Crystal record: Sn3In2Se3Te3 (C2/m)

This crystal was derived from Sn3Sb2Se3Te3 (C2/m; itself made from Ge3Sb2Te6 by substitution) by replacing Sb by In.

How was it computed?
The geometry is from r2SCAN (VASP, 450 eV cutoff) under symmetry constraints. Values from PBEsol (VASP) and the machine-learned potential MACE-MPA-0 follow a separate relaxation.

Computing times, on virtual CPUs of a shared Intel Xeon server
Method | k-points | One run
r2SCAN (VASP) | 6×6×4 | 4.3 min on 8 CPUs
PBEsol (VASP) | 6×6×4 | 4.5 min on 2 CPUs
HSE06 (VASP) | 3×3×2 | 7.1 min on 16 CPUs
MACE-MPA-0 | n/a | under 1 s on 1 CPU
One run is the wall time to compute the 11-atom cell from scratch, at fixed geometry with those k-points, plus any analysis of its bands, orbitals and charges, which differs between methods.

A machine-learned potential finds that this structure, once disturbed, distorts and gains at least 9 meV per atom. The density of states is a broadened average over interpolated bands, and can be 20% or more from the value at the Fermi level itself.

Where are the atoms?
Monoclinic, C2/m (No. 12), with a = 13.556 Å, b = 6.047 Å, c = 8.369 Å, β = 109.8°
Se 2d (0, 1/2, 1/2), 4i (0.8227, 0, 0.172)
Sn 4i (0.3242, 0, 0.662), 2c (0, 0, 1/2)
In 4i (0.3372, 0, 0.161)
Te 4i (0.1611, 0, 0.307), 2b (0, 1/2, 0)

What does the calculation predict?
Method | Formation energy (eV/atom) | Volume per atom (Å³) | Density of states within 0.4 eV of E_F (states/eV per atom)
r2SCAN | −0.355 | 29.34 | 0.34
PBEsol | −0.312 | 28.26 | 0.37
MACE-MPA-0 | −0.324 | 29.68 | n/a

It has no band gap in r2SCAN.

What is known of its stability?
At 0 K, MACE-MPA-0 finds it unstable, with imaginary vibration at the zone centre (down to 45i cm⁻¹).